Monoclinic WTaS2Te2 from first principles

WTaS2Te2 was built from WMoS2Te2 (Pm; itself made from WTe2 by substitution) by replacing Mo by Ta.

How was it computed?
We optimised the atoms and lattice with plane-wave PBE+D3(BJ) in VASP, keeping the symmetry.

Computing times, on virtual CPUs of a shared server
Method | k-points | One run
PBE+D3(BJ) (VASP) | 5×10×3 | 4.4 min on 2 CPUs
r2SCAN+rVV10 (VASP) | 5×10×3 | 4.8 min on 6 CPUs
One run is the wall time to compute the 12-atom cell from scratch, at fixed geometry with those k-points, plus any analysis of its bands, orbitals and charges, which differs between methods.

A machine-learned potential finds that this structure, once disturbed, distorts and gains at least 6 meV per atom. The density of states is a broadened average over interpolated bands, and can be 20% or more from the value at the Fermi level itself. The formation energy's elemental references include the S8 molecule.

Where are the atoms?
The crystal is monoclinic, Pm (No. 6), with a = 5.940 Å, b = 3.369 Å, c = 13.400 Å, β = 95.9°. Its sites are S 1b (0.704, 1/2, 0.9259), 1b (0.740, 1/2, 0.3869), 1a (0.964, 0, 0.6155), 1b (0.090, 1/2, 0.1365); Ta 1b (0.089, 1/2, 0.5031), 1a (0.617, 0, 0.5011); Te 1a (0.240, 0, 0.3572), 1a (0.195, 0, 0.8534), 1a (0.600, 0, 0.1393), 1b (0.470, 1/2, 0.6492); W 1a (0.957, 0, 0.0172), 1b (0.335, 1/2, 0.0053).

What does the calculation predict?
Method | Formation energy (eV/atom) | Volume per atom (Å³) | Density of states within 0.4 eV of E_F (states/eV per atom)
PBE+D3(BJ) | −0.559 | 22.23 | 0.39

It has no band gap in PBE+D3(BJ).